Relaxed structures: SrAgCrSe3

In SrAgCrSe3, one Ag atom in 4 was replaced by Cu, Pt or Pb. All runs used one cell of 24 atoms, in which the atoms and the lattice relaxed.

Cu substituting for Ag in SrAgCrSe3 (P21/m), 1 in 4, spin-polarized, relaxed in r2SCAN:
24
Lattice="0 7.9177 0 7.7925 -3.9589 0.1335 -5.0386 0 -8.85" pbc="T T T"
Se -2.956 1.005 -8.414
Se -2.956 4.934 -8.414
Ag 3.062 2.969 -8.008
Cu -4.155 2.969 -7.823
Sr 0.391 0.993 -6.718
Sr 0.391 4.945 -6.718
Cr 4.359 -2.984 -5.64
Se 2.613 -0.99 -5.552
Cr 4.359 1.005 -5.64
Se -1.754 2.969 -5.59
Se -1.763 6.928 -5.607
Se 2.613 2.969 -5.414
Se 0.13 0.977 -3.283
Se 0.13 4.961 -3.283
Se 4.504 -2.968 -3.141
Se 4.504 0.989 -3.141
Cr -1.637 2.969 -3.088
Cr -1.606 6.928 -3.084
Sr 2.346 -0.99 -2.036
Sr 2.371 2.969 -2.049
Ag 7.389 -2.619 -0.572
Ag 7.389 0.639 -0.572
Se 5.735 2.969 -0.358
Se 5.379 -0.99 -0.319

Cu substituting for Ag in SrAgCrSe3 (P21/m), 1 in 4, spin-polarized, relaxed in PBEsol:
24
Lattice="0 7.8093 0 7.5389 -3.9046 0.0756 -4.8108 0 -8.7446" pbc="T T T"
Se -2.762 0.997 -8.292
Se -2.762 4.86 -8.292
Ag 3.041 2.928 -7.895
Cu -4.013 2.928 -7.703
Sr 0.404 0.981 -6.711
Sr 0.404 4.876 -6.711
Cr 4.232 -2.936 -5.639
Cr 4.232 0.984 -5.639
Se 2.525 -0.976 -5.494
Se -1.67 2.928 -5.503
Se -1.681 6.833 -5.533
Se 2.523 2.928 -5.355
Se 0.191 0.967 -3.289
Se 0.191 4.889 -3.289
Se 4.398 -2.925 -3.173
Se 4.398 0.973 -3.173
Cr -1.508 6.833 -3.051
Cr -1.529 2.928 -3.038
Sr 2.296 -0.976 -2.001
Sr 2.348 2.928 -1.995
Ag -0.386 1.291 -0.757
Ag -0.386 4.566 -0.757
Se 5.18 -0.976 -0.379
Se 5.533 2.928 -0.435

Pt substituting for Ag in SrAgCrSe3 (P21/m), 1 in 4, spin-polarized, relaxed in r2SCAN:
24
Lattice="0 7.8798 0 7.777 -3.9399 0.1063 -4.9978 0 -8.9191" pbc="T T T"
Se -2.795 1.009 -8.485
Se -2.795 4.901 -8.485
Ag -4.578 6.895 -8.289
Pt -4.109 2.955 -7.696
Sr 0.403 0.987 -6.838
Sr 0.403 4.923 -6.838
Cr 4.397 -2.995 -5.745
Cr 4.397 1.025 -5.745
Se -1.716 2.955 -5.595
Se 2.633 2.955 -5.574
Se -1.716 6.895 -5.619
Se 2.485 -0.985 -5.473
Se 0.132 0.987 -3.267
Se 0.132 4.923 -3.267
Se 4.491 -2.975 -3.229
Se 4.491 1.005 -3.229
Cr -1.646 2.955 -3.106
Cr -1.595 6.895 -3.096
Sr 2.371 -0.985 -2.108
Sr 2.346 2.955 -2.097
Ag 7.309 -2.567 -0.608
Ag 7.309 0.597 -0.608
Se 5.214 -0.985 -0.358
Se 5.788 2.955 -0.397

Pt substituting for Ag in SrAgCrSe3 (P21/m), 1 in 4, spin-polarized, relaxed in PBEsol:
24
Lattice="0 7.7781 0 7.524 -3.889 0.0884 -4.8162 0 -8.807" pbc="T T T"
Se -2.664 0.95 -8.352
Se -2.664 4.883 -8.352
Ag 3.066 2.917 -8.016
Pt -3.952 2.917 -7.627
Sr 0.414 0.966 -6.766
Sr 0.414 4.868 -6.766
Cr 4.232 -2.933 -5.72
Cr 4.232 0.989 -5.72
Se -1.656 2.917 -5.513
Se 2.52 2.917 -5.456
Se -1.674 6.806 -5.542
Se 2.453 -0.972 -5.376
Se 0.17 0.979 -3.272
Se 0.17 4.854 -3.272
Se 4.364 -2.93 -3.228
Se 4.364 0.985 -3.228
Cr -1.562 2.917 -3.056
Cr -1.523 6.806 -3.062
Sr 2.277 -0.972 -2.066
Sr 2.322 2.917 -1.997
Ag 7.074 -2.557 -0.669
Ag 7.074 0.613 -0.669
Se 5.021 -0.972 -0.378
Se 5.544 2.917 -0.434

Pb substituting for Ag in SrAgCrSe3 (P21/m), 1 in 4, spin-polarized, relaxed in r2SCAN:
24
Lattice="0 7.98 0 7.8267 -3.99 -0.0466 -4.845 0 -9.1826" pbc="T T T"
Se 0.377 2.993 -9.149
Pb -4.403 2.993 -8.782
Se -2.572 0.887 -8.6
Se -2.572 5.098 -8.6
Ag 3.321 2.993 -8.503
Sr 0.537 0.996 -6.918
Sr 0.537 4.989 -6.918
Cr 4.65 -3.041 -6.052
Se 2.886 -0.998 -6.059
Cr 4.65 1.046 -6.052
Se 2.875 2.993 -5.855
Se -1.522 6.983 -5.885
Se -1.517 2.993 -5.712
Se 4.699 -2.979 -3.515
Se 4.699 0.984 -3.515
Cr -1.33 6.983 -3.365
Se 0.386 1.059 -3.192
Cr -1.486 2.993 -3.188
Se 0.386 4.926 -3.192
Sr 2.786 2.993 -2.173
Sr 2.528 -0.998 -1.979
Ag 6.754 -3.274 -1.095
Ag 6.754 1.279 -1.095
Se 5.339 -0.998 -0.585

Pb substituting for Ag in SrAgCrSe3 (P21/m), 1 in 4, spin-polarized, relaxed in PBEsol:
24
Lattice="0 7.9237 0 7.6994 -3.9618 0.0071 -4.8273 0 -8.8599" pbc="T T T"
Pb -4.4 2.971 -8.354
Se -2.54 0.866 -8.343
Se -2.54 5.076 -8.343
Ag 3.247 2.971 -8.143
Sr 0.504 1 -6.605
Sr 0.504 4.943 -6.605
Cr 4.509 -3.019 -5.803
Cr 4.509 1.038 -5.803
Se 2.759 -0.99 -5.597
Se -1.579 6.933 -5.638
Se -1.592 2.971 -5.54
Se 2.761 2.971 -5.541
Se 4.625 -2.984 -3.316
Se 4.625 1.003 -3.316
Se 0.35 1.028 -3.198
Se 0.35 4.915 -3.198
Cr -1.363 6.933 -3.203
Cr -1.495 2.971 -3.051
Sr 2.635 2.971 -2.123
Sr 2.461 -0.99 -2.032
Ag 6.711 -3.16 -0.994
Ag 6.711 1.179 -0.994
Se 5.221 -0.99 -0.469
Se 5.19 2.971 -0.019
